Computed properties of V5Rh2Fe (I4/mmm)

This crystal was built from V5Ru2Fe (I4/mmm) by replacing Ru by Rh.

How was it computed?
Structure relaxed by PBEsol in the program VASP. Relaxed separately: the machine-learned potential SevenNet-l3i5 and BEEF-vdW (VASP).

Computing times, on virtual CPUs of a shared Intel Xeon server
Method | k-points | One run
PBEsol (VASP) | 8×8×8 | not given
BEEF-vdW (VASP) | 8×8×8 | not given
r2SCAN (Quantum ESPRESSO) | 8×8×8 | 24 min on 16 CPUs
SevenNet-l3i5 | n/a | under 1 s on 1 CPU
PBEsol+DMFT (w2dynamics) | 10×10×10 | not given
One run is the wall time to compute the 8-atom cell from scratch, at fixed geometry with those k-points, plus any analysis of its bands, orbitals and charges, which differs between methods. DMFT's k-points and times are for primitive cells, which can have fewer atoms, and one run covers its bands and all the iterations of its loop.

BEEF-vdW is a GGA with nonlocal correlation for dispersion forces, fitted with surface chemistry in mind. The density of states is a broadened average over interpolated bands, and can be 20% or more from the value at the Fermi level itself. Bulk V5Rh2Fe was computed with parallel spins. At its relaxed geometry under PBEsol, one antiparallel start ends within 15 meV per magnetic atom, so the true order is left open.

Where are the atoms?
The crystal is tetragonal (I4/mmm). Its primitive cell in fractional coordinates:
a, b, c = 4.087, 4.087, 6.701 Å; α, β, γ = 107.76°, 107.76°, 90°
V 0 0 0
V 0.8855 0.3855 0.771
V 0.1145 0.6145 0.229
V 0.3855 0.8855 0.771
V 0.6145 0.1145 0.229
Fe 0.5 0.5 0
Rh 0.7501 0.7501 0.5001
Rh 0.2499 0.2499 0.4999

What does the calculation predict?
Formation energy (eV/atom): PBEsol gives −0.241, SevenNet-l3i5 gives −0.285, BEEF-vdW gives −0.217
Spin moment per atom (μB): PBEsol gives 0.11, BEEF-vdW gives 0.14
Volume per atom (Å³): PBEsol gives 12.62, SevenNet-l3i5 gives 13.11, BEEF-vdW gives 13.23
Density of states at E_F (states/eV per atom): PBEsol gives 1.29, BEEF-vdW gives 1.30

It has no band gap in PBEsol, and the states at the Fermi level are mainly V d. Dynamical mean-field theory (PBEsol+DMFT in w2dynamics; U = 6.6 eV and J = 0.82 eV on Fe d; U = 4.5 eV and J = 0.67 eV on Rh d; U = 4.9 eV and J = 0.64 eV on V d) describes the paramagnet at 600 K. Such results depend on U and J. The paramagnet is a Fermi liquid. It has a mass enhancement of 1.5 and unscreened d moments of up to 0.7 μB.

What is known of its stability?
At 0 K, SevenNet-l3i5 finds it unstable against strain.